Relaxed structures: Ni3AgIn2

In Ni3AgIn2, every Ag atom was replaced by Cu, Pd or Sn. Each began in the structure of Ni3AgIn2, and the atoms and the lattice relaxed within its symmetry.

Ni3AgIn2 (P-6m2), relaxed in optB86b-vdW (VASP):
{"group": "P-6m2", "cell": {"a": 5.161, "c": 4.351}, "sites": [["Ag", "1f", "2/3", "1/3", 0.5], ["In", "1a", 0, 0, 0], ["In", "1d", "1/3", "2/3", 0.5], ["Ni", "3j", 0.5011, 0.0021, 0]]}

Ni3CuIn2 (P-6m2), relaxed in PBEsol (our DFT code):
{"group": "P-6m2", "cell": {"a": 5.094, "c": 4.122}, "sites": [["Cu", "1f", "2/3", "1/3", 0.5], ["In", "1a", 0, 0, 0], ["In", "1d", "1/3", "2/3", 0.5], ["Ni", "3j", 0.5071, 0.0142, 0]]}

Ni3CuIn2 (P-6m2), relaxed in optB86b-vdW (VASP):
{"group": "P-6m2", "cell": {"a": 5.142, "c": 4.149}, "sites": [["Cu", "1f", "2/3", "1/3", 0.5], ["In", "1a", 0, 0, 0], ["In", "1d", "1/3", "2/3", 0.5], ["Ni", "3j", 0.5072, 0.0144, 0]]}

Ni3CuIn2 (P-6m2), relaxed in r2SCAN (our DFT code):
{"group": "P-6m2", "cell": {"a": 5.117, "c": 4.138}, "sites": [["Cu", "1f", "2/3", "1/3", 0.5], ["In", "1a", 0, 0, 0], ["In", "1d", "1/3", "2/3", 0.5], ["Ni", "3j", 0.5073, 0.0146, 0]]}

Ni3PdIn2 (P-6m2), relaxed in optB86b-vdW (VASP):
{"group": "P-6m2", "cell": {"a": 5.09, "c": 4.336}, "sites": [["In", "1a", 0, 0, 0], ["In", "1d", "1/3", "2/3", 0.5], ["Ni", "3j", 0.5022, 0.0045, 0], ["Pd", "1f", "2/3", "1/3", 0.5]]}

Ni3PdIn2 (P-6m2), relaxed in r2SCAN (our DFT code):
{"group": "P-6m2", "cell": {"a": 5.067, "c": 4.335}, "sites": [["In", "1a", 0, 0, 0], ["In", "1d", "1/3", "2/3", 0.5], ["Ni", "3j", 0.5022, 0.0043, 0], ["Pd", "1f", "2/3", "1/3", 0.5]]}

Ni3SnIn2 (P-6m2), relaxed in optB86b-vdW (VASP):
{"group": "P-6m2", "cell": {"a": 5.267, "c": 4.288}, "sites": [["In", "1a", 0, 0, 0], ["In", "1d", "1/3", "2/3", 0.5], ["Ni", "3j", 0.5009, 0.0019, 0], ["Sn", "1f", "2/3", "1/3", 0.5]]}

Ni3SnIn2 (P-6m2), relaxed in r2SCAN (our DFT code):
{"group": "P-6m2", "cell": {"a": 5.244, "c": 4.283}, "sites": [["In", "1a", 0, 0, 0], ["In", "1d", "1/3", "2/3", 0.5], ["Ni", "3j", 0.5011, 0.0021, 0], ["Sn", "1f", "2/3", "1/3", 0.5]]}

Ni3CuIn2 (P-6m2), held on the lattice of Ni3AgIn2, relaxed in PBEsol (our DFT code):
{"group": "P-6m2", "cell": {"a": 5.113, "c": 4.324}, "sites": [["Cu", "1f", "2/3", "1/3", 0.5], ["In", "1a", 0, 0, 0], ["In", "1d", "1/3", "2/3", 0.5], ["Ni", "3j", 0.5061, 0.0122, 0]]}

Ni3CuIn2 (P-6m2), held on the lattice of Ni3AgIn2, relaxed in optB86b-vdW (VASP):
{"group": "P-6m2", "cell": {"a": 5.161, "c": 4.351}, "sites": [["Cu", "1f", "2/3", "1/3", 0.5], ["In", "1a", 0, 0, 0], ["In", "1d", "1/3", "2/3", 0.5], ["Ni", "3j", 0.5062, 0.0124, 0]]}

Ni3CuIn2 (P-6m2), held on the lattice of Ni3AgIn2, relaxed in r2SCAN (our DFT code):
{"group": "P-6m2", "cell": {"a": 5.139, "c": 4.35}, "sites": [["Cu", "1f", "2/3", "1/3", 0.5], ["In", "1a", 0, 0, 0], ["In", "1d", "1/3", "2/3", 0.5], ["Ni", "3j", 0.5063, 0.0126, 0]]}
